Crystal record: Al4N2AsSb (P-4m2)

Al4N2AsSb was built from Ga4N2AsSb (P-4m2; itself made from GaSb by substitution) by replacing Ga by Al.

Method
VASP relaxed the cell in r2SCAN, with PBE PAW potentials (N, Al, As, Sb), a 520 eV cutoff, Gaussian smearing of 0.1 eV. A copy was also relaxed with PBEsol (VASP) and MS-B86bl (VASP).

Computing times, on virtual CPUs of a shared Intel Xeon server
Method | k-points | One run
r2SCAN (VASP) | 11×11×4 | 3.3 min on 1 CPU
PBEsol (VASP) | 11×11×4 | 94 s on 1 CPU
MS-B86bl (VASP) | 11×11×4 | 3.3 min on 1 CPU
HSE06 (VASP) | 10×10×4 | 12 min on 16 CPUs
One run is the wall time to compute the 8-atom cell from scratch, at fixed geometry with those k-points, plus any analysis of its bands, orbitals and charges, which differs between methods. HSE06 (VASP) takes its exact exchange from every second k-point along each axis.

A machine-learned potential finds that this structure, once disturbed, distorts and gains at least 31 meV per atom. In a related crystal, the reflectance at 589 nm and refractive index at 589 nm still moved on a denser k-mesh. Optical values are for the mean permittivity over polarisations, from direct transitions, broadened by 0.1 eV or more, and lack excitons, local fields and phonons. They have a k-mesh of their own (20×20×8), which can leave them a few per cent off. Free electrons have Gaussian fillings of 0.2 eV here, and an assumed damping of 0.1 eV. In tests on known metals, the reflectance of orange or red light was typically 5 points off, but up to 30 in coloured ones such as copper and gold. In tests on known crystals, the index and extinction at 193 nm were typically 0.1 off, and at times 0.6. MS-B86bl is a meta-GGA “made simple”, meant for molecules on metals.

Structure
The crystal is tetragonal (P-4m2). Its primitive cell in JSON:
{"lattice_angstrom": [[3.5148, 0.0, 0.0], [0.0, 3.5148, 0.0], [0.0, 0.0, 10.7114]], "species": ["N", "N", "Al", "Al", "Al", "Al", "As", "Sb"], "fractional": [[0.0, 0.0, 0.235], [0.0, 0.0, 0.765], [0.5, 0.0, 0.8523], [0.0, 0.5, 0.1477], [0.5, 0.0, 0.3096], [0.0, 0.5, 0.6904], [0.5, 0.5, 0.0], [0.5, 0.5, 0.5]]}

Properties
Property | r2SCAN | PBEsol | MS-B86bl
Formation energy (eV/atom) | −0.574 | −0.483 | −0.402
Volume per atom (Å³) | 16.54 | 16.56 | 16.85
Reflectance at 589 nm (%) | 15.1 | 23.0 | n/a
Refractive index at 589 nm | 1.25 | 1.45 | n/a
Extinction coefficient at 193 nm | 2.18 | 2.22 | n/a

It has no band gap in r2SCAN. It has none in HSE06 either. The machine-learned potential SevenNet-l3i5 has no result, as it relaxes the parent to another structure.